Relaxed structures: Ga5As4Sb

In Ga5As4Sb, every Ga atom was replaced by Al or In. Each began in the structure of Ga5As4Sb, and the atoms and the lattice relaxed within its symmetry.

Ga5As4Sb (R3m), relaxed in r2SCAN (our DFT code):
{"group": "R3m", "cell": {"a": 4.076, "c": 49.924}, "sites": [["As", "3a", 0, 0, 0.0492], ["As", "3a", 0, 0, 0.2524], ["As", "3a", 0, 0, 0.4476], ["As", "3a", 0, 0, 0.6508], ["Ga", "3a", 0, 0, 0.2034], ["Ga", "3a", 0, 0, 0.3984], ["Ga", "3a", 0, 0, 0.6015], ["Ga", "3a", 0, 0, 0.7969], ["Ga", "3a", 0, 0, 0], ["Sb", "3a", 0, 0, 0.8499]]}

Ga5As4Sb (R3m), relaxed in LDA (VASP):
{"group": "R3m", "cell": {"a": 4.034, "c": 49.431}, "sites": [["As", "3a", 0, 0, 0.0492], ["As", "3a", 0, 0, 0.2524], ["As", "3a", 0, 0, 0.4476], ["As", "3a", 0, 0, 0.6508], ["Ga", "3a", 0, 0, 0.2035], ["Ga", "3a", 0, 0, 0.3983], ["Ga", "3a", 0, 0, 0.6016], ["Ga", "3a", 0, 0, 0.7968], ["Ga", "3a", 0, 0, 0], ["Sb", "3a", 0, 0, 0.8497]]}

Ga5As4Sb (R3m), relaxed in HISS+SOC (our DFT code):
{"group": "R3m", "cell": {"a": 4.052, "c": 49.717}, "sites": [["As", "3a", 0, 0, 0.0492], ["As", "3a", 0, 0, 0.2523], ["As", "3a", 0, 0, 0.4477], ["As", "3a", 0, 0, 0.6508], ["Ga", "3a", 0, 0, 0.2034], ["Ga", "3a", 0, 0, 0.3984], ["Ga", "3a", 0, 0, 0.6015], ["Ga", "3a", 0, 0, 0.7969], ["Ga", "3a", 0, 0, 0], ["Sb", "3a", 0, 0, 0.8498]]}

Ga5As4Sb (R3m), relaxed in WC (SIESTA):
{"group": "R3m", "cell": {"a": 4.104, "c": 50.277}, "sites": [["As", "3a", 0, 0, 0.0492], ["As", "3a", 0, 0, 0.2524], ["As", "3a", 0, 0, 0.4477], ["As", "3a", 0, 0, 0.6508], ["Ga", "3a", 0, 0, 0.2034], ["Ga", "3a", 0, 0, 0.3984], ["Ga", "3a", 0, 0, 0.6015], ["Ga", "3a", 0, 0, 0.7969], ["Ga", "3a", 0, 0, 0], ["Sb", "3a", 0, 0, 0.8497]]}

Al5As4Sb (R3m), relaxed in HISS+SOC (our DFT code):
{"group": "R3m", "cell": {"a": 4.068, "c": 49.94}, "sites": [["Al", "3a", 0, 0, 0], ["Al", "3a", 0, 0, 0.2037], ["Al", "3a", 0, 0, 0.3983], ["Al", "3a", 0, 0, 0.6018], ["Al", "3a", 0, 0, 0.7965], ["As", "3a", 0, 0, 0.0492], ["As", "3a", 0, 0, 0.2527], ["As", "3a", 0, 0, 0.4474], ["As", "3a", 0, 0, 0.6509], ["Sb", "3a", 0, 0, 0.8495]]}

Al5As4Sb (R3m), relaxed in WC (SIESTA):
{"group": "R3m", "cell": {"a": 4.108, "c": 50.371}, "sites": [["Al", "3a", 0, 0, 0.2034], ["Al", "3a", 0, 0, 0.3983], ["Al", "3a", 0, 0, 0.6017], ["Al", "3a", 0, 0, 0.7964], ["Al", "3a", 0, 0, 0], ["As", "3a", 0, 0, 0.3491], ["As", "3a", 0, 0, 0.5525], ["As", "3a", 0, 0, 0.7473], ["As", "3a", 0, 0, 0.9508], ["Sb", "3a", 0, 0, 0.1505]]}

In5As4Sb (R3m), relaxed in LDA (VASP):
{"group": "R3m", "cell": {"a": 4.33, "c": 53.034}, "sites": [["As", "3a", 0, 0, 0.0493], ["As", "3a", 0, 0, 0.2525], ["As", "3a", 0, 0, 0.4478], ["As", "3a", 0, 0, 0.6509], ["In", "3a", 0, 0, 0.2034], ["In", "3a", 0, 0, 0.3984], ["In", "3a", 0, 0, 0.6015], ["In", "3a", 0, 0, 0.7969], ["In", "3a", 0, 0, 0], ["Sb", "3a", 0, 0, 0.8495]]}

In5As4Sb (R3m), relaxed in HISS+SOC (our DFT code):
{"group": "R3m", "cell": {"a": 4.347, "c": 53.37}, "sites": [["As", "3a", 0, 0, 0.0493], ["As", "3a", 0, 0, 0.2524], ["As", "3a", 0, 0, 0.4478], ["As", "3a", 0, 0, 0.6508], ["In", "3a", 0, 0, 0.2033], ["In", "3a", 0, 0, 0.3984], ["In", "3a", 0, 0, 0.6015], ["In", "3a", 0, 0, 0.797], ["In", "3a", 0, 0, 0], ["Sb", "3a", 0, 0, 0.8495]]}

In5As4Sb (R3m), relaxed in WC (SIESTA):
{"group": "R3m", "cell": {"a": 4.396, "c": 53.838}, "sites": [["As", "3a", 0, 0, 0.3491], ["As", "3a", 0, 0, 0.5522], ["As", "3a", 0, 0, 0.7476], ["As", "3a", 0, 0, 0.9507], ["In", "3a", 0, 0, 0], ["In", "3a", 0, 0, 0.2031], ["In", "3a", 0, 0, 0.3985], ["In", "3a", 0, 0, 0.6016], ["In", "3a", 0, 0, 0.7967], ["Sb", "3a", 0, 0, 0.1505]]}

Al5As4Sb (R3m), held on the lattice of Ga5As4Sb, relaxed in r2SCAN (our DFT code):
{"group": "R3m", "cell": {"a": 4.076, "c": 49.925}, "sites": [["Al", "3a", 0, 0, 0.2036], ["Al", "3a", 0, 0, 0.3982], ["Al", "3a", 0, 0, 0.6018], ["Al", "3a", 0, 0, 0.7963], ["Al", "3a", 0, 0, 0], ["As", "3a", 0, 0, 0.349], ["As", "3a", 0, 0, 0.5526], ["As", "3a", 0, 0, 0.7472], ["As", "3a", 0, 0, 0.9508], ["Sb", "3a", 0, 0, 0.1505]]}

Al5As4Sb (R3m), held on the lattice of Ga5As4Sb, relaxed in PBEsol (our DFT code):
{"group": "R3m", "cell": {"a": 4.068, "c": 49.853}, "sites": [["Al", "3a", 0, 0, 0.2036], ["Al", "3a", 0, 0, 0.3982], ["Al", "3a", 0, 0, 0.6018], ["Al", "3a", 0, 0, 0.7963], ["Al", "3a", 0, 0, 0], ["As", "3a", 0, 0, 0.349], ["As", "3a", 0, 0, 0.5526], ["As", "3a", 0, 0, 0.7472], ["As", "3a", 0, 0, 0.9508], ["Sb", "3a", 0, 0, 0.1506]]}

Al5As4Sb (R3m), held on the lattice of Ga5As4Sb, relaxed in HISS+SOC (our DFT code):
{"group": "R3m", "cell": {"a": 4.052, "c": 49.714}, "sites": [["Al", "3a", 0, 0, 0.2035], ["Al", "3a", 0, 0, 0.3982], ["Al", "3a", 0, 0, 0.6017], ["Al", "3a", 0, 0, 0.7963], ["Al", "3a", 0, 0, 0], ["As", "3a", 0, 0, 0.3491], ["As", "3a", 0, 0, 0.5526], ["As", "3a", 0, 0, 0.7473], ["As", "3a", 0, 0, 0.9508], ["Sb", "3a", 0, 0, 0.1505]]}

Al5As4Sb (R3m), held on the lattice of Ga5As4Sb, relaxed in WC (SIESTA):
{"group": "R3m", "cell": {"a": 4.104, "c": 50.278}, "sites": [["Al", "3a", 0, 0, 0], ["Al", "3a", 0, 0, 0.2036], ["Al", "3a", 0, 0, 0.3983], ["Al", "3a", 0, 0, 0.6017], ["Al", "3a", 0, 0, 0.7965], ["As", "3a", 0, 0, 0.0492], ["As", "3a", 0, 0, 0.2527], ["As", "3a", 0, 0, 0.4475], ["As", "3a", 0, 0, 0.651], ["Sb", "3a", 0, 0, 0.8494]]}
